Relaxed structures: MgScZr2

Films of MgScZr2 with (110) faces were cut to different thicknesses. Each has the bulk's composition, and bare surfaces. The in-plane lattice was held at the bulk's, and all atoms relaxed.

MgScZr2 (P4mm), relaxed in PBEsol:
{"group": "P4mm", "cell": {"a": 3.147, "c": 9.058}, "sites": [["Mg", "1b", 0.5, 0.5, 0.2561], ["Sc", "1a", 0, 0, 0.9985], ["Zr", "1a", 0, 0, 0.5103], ["Zr", "1b", 0.5, 0.5, 0.7559]]}

The (110) surface of MgScZr2 (P4mm), 4.5 Å film, relaxed in r2SCAN:
8
Lattice="9.0086 0 0 0 4.5526 0 0 0 15.225" pbc="T T F"
Sc 0.035 2.276 6.519
Mg 6.686 0 6.615
Zr 4.39 2.276 6.591
Zr 2.215 0 6.651
Zr 4.39 0 8.634
Zr 2.215 2.276 8.574
Mg 6.686 2.276 8.61
Sc 0.035 0 8.706

The (110) surface of MgScZr2 (P4mm), 4.5 Å film, relaxed in PBEsol:
8
Lattice="9.0586 0 0 0 4.4498 0 0 0 15.225" pbc="T T F"
Sc 0.062 2.225 6.532
Mg 6.717 0 6.614
Zr 4.383 2.225 6.599
Zr 2.237 0 6.652
Zr 4.383 0 8.626
Zr 2.237 2.225 8.573
Mg 6.717 2.225 8.611
Sc 0.062 0 8.693

The (110) surface of MgScZr2 (P4mm), 6.7 Å film, relaxed in r2SCAN:
12
Lattice="9.0086 0 0 0 4.5526 0 0 0 17.45" pbc="T T F"
Mg 6.662 0 6.41
Sc 0.036 2.276 6.414
Zr 2.241 0 6.814
Zr 4.403 2.276 6.76
Zr 4.613 0 8.725
Sc 8.898 0 8.725
Zr 2 2.276 8.725
Mg 6.791 2.276 8.725
Zr 2.241 0 10.636
Zr 4.403 2.276 10.69
Mg 6.662 0 11.04
Sc 0.036 2.276 11.036

The (110) surface of MgScZr2 (P4mm), 6.7 Å film, relaxed in PBEsol:
12
Lattice="9.0586 0 0 0 4.4498 0 0 0 17.45" pbc="T T F"
Mg 6.698 0 6.441
Sc 0.059 2.225 6.441
Zr 2.252 0 6.822
Zr 4.391 2.225 6.796
Zr 4.614 0 8.725
Sc 8.976 0 8.725
Zr 2.04 2.225 8.725
Mg 6.826 2.225 8.725
Zr 2.252 0 10.628
Zr 4.391 2.225 10.654
Mg 6.698 0 11.009
Sc 0.059 2.225 11.009

The (110) surface of MgScZr2 (P4mm), 8.9 Å film, relaxed in r2SCAN:
16
Lattice="9.0086 0 0 0 4.5526 0 0 0 19.675" pbc="T T F"
Mg 6.672 0 6.397
Sc 0.095 2.276 6.355
Zr 4.373 2.276 6.622
Zr 2.276 0 6.75
Sc 8.928 0 8.612
Mg 6.738 2.276 8.609
Zr 4.483 0 8.721
Zr 2.096 2.276 8.747
Zr 2.096 0 10.928
Zr 4.483 2.276 10.954
Mg 6.738 0 11.066
Sc 8.928 2.276 11.063
Zr 2.276 2.276 12.925
Zr 4.373 0 13.053
Sc 0.095 0 13.32
Mg 6.672 2.276 13.278

The (110) surface of MgScZr2 (P4mm), 8.9 Å film, relaxed in PBEsol:
16
Lattice="9.0586 0 0 0 4.4498 0 0 0 19.675" pbc="T T F"
Mg 6.709 0 6.428
Sc 0.129 2.225 6.402
Zr 4.363 2.225 6.676
Zr 2.298 0 6.815
Sc 8.988 0 8.637
Mg 6.77 2.225 8.632
Zr 4.499 0 8.746
Zr 2.101 2.225 8.777
Zr 2.101 0 10.898
Zr 4.499 2.225 10.929
Mg 6.77 0 11.043
Sc 8.988 2.225 11.038
Zr 2.298 2.225 12.86
Zr 4.363 0 12.999
Mg 6.709 2.225 13.247
Sc 0.129 0 13.273

The (110) surface of MgScZr2 (P4mm), 11.1 Å film, relaxed in r2SCAN:
20
Lattice="9.0086 0 0 0 4.5526 0 0 0 21.9" pbc="T T F"
Sc 0.054 2.276 6.349
Mg 6.65 0 6.389
Zr 2.288 0 6.65
Zr 4.387 2.276 6.598
Sc 8.974 0 8.583
Mg 6.729 2.276 8.623
Zr 4.464 0 8.731
Zr 2.132 2.276 8.678
Zr 2.185 0 10.95
Mg 6.738 0 10.95
Zr 4.415 2.276 10.95
Sc 8.959 2.276 10.95
Zr 4.464 0 13.169
Zr 2.132 2.276 13.222
Sc 8.974 0 13.317
Mg 6.729 2.276 13.277
Zr 2.288 0 15.25
Zr 4.387 2.276 15.302
Mg 6.65 0 15.511
Sc 0.054 2.276 15.551

The (110) surface of MgScZr2 (P4mm), 11.1 Å film, relaxed in PBEsol:
20
Lattice="9.0586 0 0 0 4.4498 0 0 0 21.9" pbc="T T F"
Mg 6.69 0 6.442
Sc 0.097 2.225 6.42
Zr 2.309 0 6.744
Zr 4.379 2.225 6.695
Sc 9.04 0 8.635
Mg 6.767 2.225 8.662
Zr 4.48 0 8.779
Zr 2.137 2.225 8.751
Zr 2.175 0 10.95
Mg 6.762 0 10.95
Zr 4.423 2.225 10.95
Sc 9.014 2.225 10.95
Zr 4.48 0 13.121
Zr 2.137 2.225 13.149
Mg 6.767 2.225 13.238
Sc 9.04 0 13.265
Zr 2.309 0 15.156
Zr 4.379 2.225 15.205
Mg 6.69 0 15.458
Sc 0.097 2.225 15.48
